Relaxed structures: AgNa2AsS4

In AgNa2AsS4, every Ag atom was replaced by Li or Au. Each began in the structure of AgNa2AsS4, and the atoms and the lattice relaxed within its symmetry.

AuNa2AsS4 (Pmn21), relaxed in r2SCAN (VASP):
{"group": "Pmn2_1", "cell": {"a": 7.688, "b": 6.93, "c": 7.008}, "sites": [["As", "2a", 0, 0.22, 0.4955], ["Au", "2a", 0, 0.6532, 0.955], ["Na", "4b", 0.2428, 0.8086, 0.5697], ["S", "2a", 0, 0.1028, 0.7781], ["S", "2a", 0, 0.9786, 0.2999], ["S", "4b", 0.2111, 0.422, 0.4119]]}

AuNa2AsS4 (Pmn21), relaxed in PBEsol (GPAW):
{"group": "Pmn2_1", "cell": {"a": 7.699, "b": 6.924, "c": 6.876}, "sites": [["As", "2a", 0, 0.2077, 0.4946], ["Au", "2a", 0, 0.6787, 0.9672], ["Na", "4b", 0.2431, 0.8031, 0.5627], ["S", "2a", 0, 0.0836, 0.7831], ["S", "2a", 0, 0.9662, 0.2881], ["S", "4b", 0.2135, 0.4113, 0.4166]]}

AuNa2AsS4 (Pmn21), held on the lattice of AgNa2AsS4, relaxed in PBEsol (GPAW):
{"group": "Pmn2_1", "cell": {"a": 7.773, "b": 7.45, "c": 6.74}, "sites": [["As", "2a", 0, 0.1973, 0.4963], ["Au", "2a", 0, 0.6955, 0.9672], ["Na", "4b", 0.2404, 0.7971, 0.5526], ["S", "2a", 0, 0.0825, 0.7908], ["S", "2a", 0, 0.9733, 0.2849], ["S", "4b", 0.2139, 0.3894, 0.4236]]}
